Relaxed structures: LuTiSO6

In LuTiSO6, every S atom was replaced by Se or Te. Each began in the structure of LuTiSO6, and the atoms and the lattice relaxed within its symmetry.

LuTiSeO6 (P312), held on the lattice of LuTiSO6, relaxed in PBE (VASP):
{"group": "P312", "cell": {"a": 4.949, "c": 4.685}, "sites": [["Lu", "1f", "2/3", "1/3", 0.5], ["O", "6l", 0.0288, 0.341, 0.7725], ["Se", "1c", "1/3", "2/3", 0], ["Ti", "1a", 0, 0, 0]]}
